Relaxed structures: ZrSnS2Se2

In ZrSnS2Se2, one Sn atom in 4 was replaced by Ga, Sb or Bi. All runs used one cell of 24 atoms, in which the atoms and the lattice relaxed.

ZrSnS2Se2 (P3m1), relaxed in PBE+D3(BJ) (GPAW):
{"group": "P3m1", "cell": {"a": 3.706, "c": 11.883}, "sites": [["S", "1b", "1/3", "2/3", 0.0004], ["S", "1c", "2/3", "1/3", 0.2464], ["Se", "1a", 0, 0, 0.7616], ["Se", "1b", "1/3", "2/3", 0.4913], ["Sn", "1a", 0, 0, 0.1236], ["Zr", "1c", "2/3", "1/3", 0.6268]]}

Ga substituting for Sn in ZrSnS2Se2 (P3m1), 1 in 4, relaxed in PBE+D3(BJ) (GPAW):
{"group": "P3m1", "cell": {"a": 7.349, "c": 11.652}, "sites": [["Ga", "1a", 0, 0, 0.1233], ["S", "1b", "1/3", "2/3", 0.2493], ["S", "1c", "2/3", "1/3", 0.9959], ["S", "3d", 0.1628, 0.3255, 0.001], ["S", "3d", 0.3255, 0.1628, 0.244], ["Se", "1a", 0, 0, 0.7668], ["Se", "1c", "2/3", "1/3", 0.4877], ["Se", "3d", 0.0011, 0.5005, 0.7666], ["Se", "3d", 0.1662, 0.3324, 0.4877], ["Sn", "3d", 0, 0.5, 0.123], ["Zr", "1b", "1/3", "2/3", 0.6269], ["Zr", "3d", 0.3336, 0.1668, 0.6278]]}

Sb substituting for Sn in ZrSnS2Se2 (P3m1), 1 in 4, spin-polarized, relaxed in PBE+D3(BJ) (GPAW):
{"group": "P3m1", "cell": {"a": 7.422, "c": 11.893}, "sites": [["S", "1b", "1/3", "2/3", 0.2459], ["S", "1c", "2/3", "1/3", 0.0003], ["S", "3d", 0.1708, 0.3417, 0.9984], ["S", "3d", 0.3414, 0.1707, 0.2481], ["Sb", "1a", 0, 0, 0.1236], ["Se", "1a", 0, 0, 0.7619], ["Se", "1c", "2/3", "1/3", 0.4921], ["Se", "3d", 0.0004, 0.5002, 0.7615], ["Se", "3d", 0.1665, 0.333, 0.4915], ["Sn", "3d", 0, 0.5, 0.1234], ["Zr", "1b", "1/3", "2/3", 0.6264], ["Zr", "3d", 0.3333, 0.1667, 0.627]]}

Bi substituting for Sn in ZrSnS2Se2 (P3m1), 1 in 4, spin-polarized, relaxed in PBE+D3(BJ) (GPAW):
{"group": "P3m1", "cell": {"a": 7.45, "c": 11.911}, "sites": [["Bi", "1a", 0, 0, 0.1232], ["S", "1b", "1/3", "2/3", 0.246], ["S", "1c", "2/3", "1/3", 0.9992], ["S", "3d", 0.1765, 0.353, 0.9961], ["S", "3d", 0.3528, 0.1764, 0.2496], ["Se", "1a", 0, 0, 0.7626], ["Se", "1c", "2/3", "1/3", 0.4936], ["Se", "3d", 0.0007, 0.5004, 0.7615], ["Se", "3d", 0.1663, 0.3326, 0.492], ["Sn", "3d", 0, 0.5, 0.1229], ["Zr", "1b", "1/3", "2/3", 0.6267], ["Zr", "3d", 0.3334, 0.1667, 0.6275]]}
